Relaxed structures: SbNO

In SbNO, a fraction x of the Sb atoms was replaced by As. Every composition used one cell of 12 atoms with 4 of these sites, and the atoms and the lattice relaxed.

SbNO (Cc), relaxed in r2SCAN (VASP):
{"group": "Cc", "cell": {"a": 7.794, "b": 7.839, "c": 5.265, "beta": 131.36}, "sites": [["N", "4a", 0.321, 0.1534, 0.8984], ["O", "4a", 0.4154, 0.4314, 0.5761], ["Sb", "4a", 0.4998, 0.3544, 0.997]]}

SbNO (Cc), relaxed in vdW-DF2 (VASP):
{"group": "Cc", "cell": {"a": 7.898, "b": 8.016, "c": 5.354, "beta": 130.51}, "sites": [["N", "4a", 0.3208, 0.151, 0.9025], ["O", "4a", 0.4151, 0.4282, 0.5716], ["Sb", "4a", 0.0003, 0.1464, 0.4975]]}

Sb3AsN4O4 (P1), relaxed in PBEsol (VASP):
12
Lattice="3.8538 -3.798 0.0059 3.8719 3.8163 0.0398 0.6307 0.0339 7.6401" pbc="T T T"
N 4.237 -1.216 0.833
O 3.762 3.348 0.94
Sb 5.935 -1.067 1.791
O 5.74 0.576 2.823
N 2.518 1.141 2.814
Sb 4.17 1.146 3.839
O 3.999 -0.51 4.865
N 4.623 2.714 4.896
Sb 2.419 -1.084 5.854
O 2.151 0.65 6.764
N 6.83 1.132 6.873
As 4.517 -2.691 7.649

SbAsN2O2 (P1), relaxed in r2SCAN (VASP):
12
Lattice="3.7439 -3.7288 0.0195 3.7219 3.7064 -0.005 0.5813 -0.025 7.4956" pbc="T T T"
O 3.449 3.109 0.946
N 4.257 -1.094 1.015
As 5.76 -1.079 1.887
N 2.372 1.194 2.743
O 5.624 0.417 2.817
Sb 4.021 1.052 3.738
O 3.75 -0.621 4.706
N 4.536 2.611 4.75
As 2.318 -1.08 5.628
N 6.395 1.171 6.498
O 2.181 0.416 6.557
Sb 4.323 -2.678 7.499

SbAsN2O2 (P1), relaxed in PBEsol (VASP):
12
Lattice="3.7774 -3.7464 0.0125 3.7567 3.7254 -0.0148 0.57 -0.0281 7.4337" pbc="T T T"
O 3.495 3.111 0.934
N 4.282 -1.081 0.993
As 5.807 -1.082 1.859
N 2.373 1.182 2.713
O 5.682 0.436 2.787
Sb 4.048 1.052 3.697
O 3.79 -0.639 4.665
N 4.557 2.641 4.696
As 2.325 -1.086 5.577
N 6.425 1.158 6.428
O 2.2 0.433 6.505
Sb 4.343 -2.698 7.428

SbAsN2O2 (P1), relaxed in vdW-DF2 (VASP):
12
Lattice="3.8567 -3.8316 0.0099 3.8406 3.8153 0.0123 0.607 0.0024 7.615" pbc="T T T"
N 4.377 -1.104 1.032
O 3.583 3.18 0.97
As 5.937 -1.101 1.919
O 5.811 0.469 2.846
N 2.427 1.229 2.819
Sb 4.154 1.102 3.808
O 3.894 -0.642 4.776
N 4.673 2.721 4.841
As 2.391 -1.092 5.715
O 2.266 0.478 6.643
N 6.579 1.222 6.637
Sb 4.466 -2.72 7.614

SbAsN2O2 (P1), relaxed in LDA (SIESTA) (doubtful: it relaxed to a cell whose proportions differ from the given one's by over 8%):
12
Lattice="3.7246 -3.7771 0.1052 3.6994 3.7516 0.0783 0.749 -0.0293 6.9395" pbc="T T T"
Sb 3.695 -2.678 0.116
O 3.546 3.023 0.868
N 4.202 -1.047 1.064
As 5.76 -1.114 1.889
O 5.753 0.521 2.66
N 2.318 1.175 2.674
Sb 4.057 1.072 3.573
O 3.934 -0.756 4.351
N 4.564 2.703 4.52
As 2.423 -1.116 5.267
O 2.415 0.519 6.038
N 6.405 1.148 6.235

SbAs3N4O4 (P1), relaxed in PBEsol (VASP):
12
Lattice="3.6237 -3.6291 -0.0163 3.6178 3.6229 -0.0126 0.5203 0.0032 7.4309" pbc="T T T"
N 4.032 -1.137 0.838
O 3.407 3.085 0.85
As 5.546 -1.045 1.722
N 2.261 1.122 2.628
O 5.439 0.444 2.679
Sb 3.879 1.061 3.697
N 4.36 2.617 4.743
O 3.677 -0.575 4.756
As 2.227 -1.018 5.678
N 6.241 1.135 6.532
O 2.027 0.525 6.581
As 4.144 -2.606 7.412

AsNO (Cc), relaxed in r2SCAN (VASP):
{"group": "Cc", "cell": {"a": 7.024, "b": 7.069, "c": 4.888, "beta": 132.29}, "sites": [["As", "4a", 0.4994, 0.358, 0.4999], ["N", "4a", 0.3271, 0.1563, 0.2537], ["O", "4a", 0.4097, 0.4295, 0.7472]]}

AsNO (Cc), relaxed in vdW-DF2 (VASP):
{"group": "Cc", "cell": {"a": 7.241, "b": 7.279, "c": 5.017, "beta": 132.74}, "sites": [["As", "4a", 0.4991, 0.3577, 0.4995], ["N", "4a", 0.3288, 0.1541, 0.2512], ["O", "4a", 0.4083, 0.426, 0.7501]]}

AsNO (Cc), relaxed in LDA (SIESTA):
{"group": "Cc", "cell": {"a": 6.927, "b": 6.995, "c": 4.755, "beta": 132.26}, "sites": [["As", "4a", 0.0002, 0.143, 0.9986], ["N", "4a", 0.335, 0.1465, 0.2463], ["O", "4a", 0.401, 0.4164, 0.7559]]}
